Relaxed structures: BeZnS2

Films of BeZnS2 were cut with (010), (100) or (110) faces. Each has the bulk's composition, and bare surfaces. Indices refer to the conventional cell of the ordered crystal (Pmn21). On the cubic axes of the simpler crystal in which Be and Zn aren't told apart, (010) is of the type {110}, (100) is of the type {110} and (110) is of the type {310}. The in-plane lattice was held at the bulk's, and all atoms relaxed.

The (100) surface of BeZnS2 (Pmn21), 10.8 Å film, relaxed in HSE06 (VASP):
24
Lattice="7.291 0 0 0 5.1317 0 0 0 21.9804" pbc="T T F"
S 1.083 1.454 6.226
S 4.394 1.182 6.512
Zn 6.347 2.296 6.785
Be 2.77 2.292 6.951
Zn 1.007 0.092 8.112
S 6.273 4.065 8.233
Be 4.49 0.044 8.263
S 2.858 3.798 8.347
S 1.034 1.472 10.035
S 4.43 1.22 10.088
Be 2.799 2.598 10.128
Zn 6.304 2.645 10.106
Be 4.492 0.032 11.852
Zn 0.987 0.079 11.874
S 2.861 3.786 11.893
S 6.257 4.037 11.946
S 4.433 1.232 13.633
S 1.018 1.499 13.747
Be 2.801 2.61 13.717
Zn 6.284 2.657 13.868
Be 4.521 4.858 15.029
Zn 0.944 4.862 15.195
S 2.896 3.748 15.468
S 6.208 4.019 15.754

The (100) surface of BeZnS2 (Pmn21), 10.8 Å film, relaxed in PBEsol (GPAW):
24
Lattice="7.2347 0 0 0 5.101 0 0 0 21.9804" pbc="T T F"
S 1.058 1.418 6.24
S 4.372 1.17 6.509
Zn 6.303 2.265 6.845
Be 2.741 2.273 6.972
Zn 0.992 0.104 8.134
Be 4.458 0.053 8.274
S 6.237 4.037 8.256
S 2.822 3.791 8.358
S 1.016 1.455 10.043
S 4.406 1.228 10.088
Be 2.772 2.596 10.132
Zn 6.263 2.631 10.108
Be 4.463 0.045 11.848
Zn 0.972 0.081 11.872
S 2.829 3.778 11.893
S 6.219 4.005 11.937
S 4.413 1.24 13.622
S 0.998 1.486 13.724
Be 2.777 2.603 13.706
Zn 6.243 2.654 13.846
Be 4.494 4.823 15.008
Zn 0.932 4.816 15.135
S 2.863 3.721 15.472
S 6.177 3.968 15.74

The (100) surface of BeZnS2 (Pmn21), 10.8 Å film, relaxed in r2SCAN (VASP):
24
Lattice="7.2788 0 0 0 5.1262 0 0 0 21.9804" pbc="T T F"
S 1.068 1.442 6.235
S 4.403 1.193 6.504
Zn 6.343 2.293 6.815
Be 2.763 2.29 6.94
Zn 0.999 0.094 8.117
S 6.274 4.054 8.247
Be 4.488 0.046 8.257
S 2.841 3.801 8.337
S 1.023 1.458 10.038
S 4.432 1.228 10.087
Be 2.788 2.6 10.127
Zn 6.3 2.634 10.109
Be 4.491 0.037 11.853
Zn 0.979 0.071 11.871
S 2.847 3.791 11.893
S 6.256 4.021 11.942
S 4.438 1.238 13.644
S 1.005 1.491 13.734
Be 2.791 2.609 13.724
Zn 6.28 2.657 13.863
Be 4.516 4.853 15.04
Zn 0.936 4.856 15.165
S 2.876 3.756 15.476
S 6.211 4.005 15.746

The (110) surface of BeZnS2 (Pmn21), 9.7 Å film, relaxed in HSE06 (VASP):
24
Lattice="5.1317 0 0 0 8.138 0 0 0 21.9246" pbc="T T F"
S 3.705 5.626 6.577
Zn 2.734 1.23 7.09
S 1.251 7.835 7.072
Be 4.793 4.517 7.667
Be 2.553 6.398 8.007
S 4.155 2.542 8.071
Zn 0.136 0.545 8.91
S 1.182 5.011 8.962
Zn 2.588 3.318 9.736
S 3.722 7.173 9.786
S 1.463 1.466 10.575
Be 0.008 5.773 10.563
S 4.028 4.173 11.35
Be 2.573 8.003 11.362
S 1.156 6.603 12.139
Zn 0.022 2.32 12.189
S 3.748 0.628 12.963
Zn 2.702 5.094 13.014
S 1.59 3.097 13.854
Be 5.118 7.378 13.917
Be 2.227 1.122 14.257
Zn 0.168 4.409 14.835
S 3.817 5.942 14.853
S 1.139 0.013 15.348

The (110) surface of BeZnS2 (Pmn21), 9.7 Å film, relaxed in PBEsol (GPAW):
24
Lattice="5.101 0 0 0 8.079 0 0 0 21.9246" pbc="T T F"
S 3.715 5.643 6.574
S 1.194 7.758 7.084
Zn 2.699 1.178 7.187
Be 4.771 4.493 7.672
Be 2.542 6.364 8.031
S 4.125 2.525 8.095
Zn 0.126 0.554 8.916
S 1.2 4.955 8.972
Zn 2.587 3.276 9.744
S 3.701 7.129 9.785
S 1.443 1.459 10.571
Be 0.015 5.725 10.558
S 3.994 4.139 11.353
Be 2.565 7.951 11.367
S 1.151 6.548 12.139
Zn 0.036 2.321 12.18
S 3.751 0.643 12.952
Zn 2.676 5.043 13.009
S 1.574 3.073 13.83
Be 5.093 7.313 13.894
Be 2.221 1.104 14.252
Zn 0.149 4.42 14.737
S 3.745 5.918 14.841
S 1.165 8.033 15.351

The (110) surface of BeZnS2 (Pmn21), 9.7 Å film, relaxed in r2SCAN (VASP):
24
Lattice="5.1262 0 0 0 8.1264 0 0 0 21.9246" pbc="T T F"
S 3.713 5.618 6.562
Zn 2.717 1.232 7.129
S 1.237 7.836 7.072
Be 4.796 4.507 7.657
Be 2.557 6.387 7.992
S 4.143 2.538 8.086
Zn 0.13 0.554 8.907
S 1.194 4.99 8.958
Zn 2.581 3.304 9.744
S 3.73 7.172 9.78
S 1.448 1.469 10.572
Be 0.015 5.76 10.564
S 4.011 4.161 11.352
Be 2.578 7.997 11.361
S 1.167 6.585 12.145
Zn 0.017 2.326 12.181
S 3.757 0.64 12.966
Zn 2.693 5.076 13.018
S 1.58 3.093 13.838
Be 5.12 7.37 13.933
Be 2.232 1.123 14.267
Zn 0.154 4.398 14.796
S 3.8 5.92 14.853
S 1.15 0.012 15.363
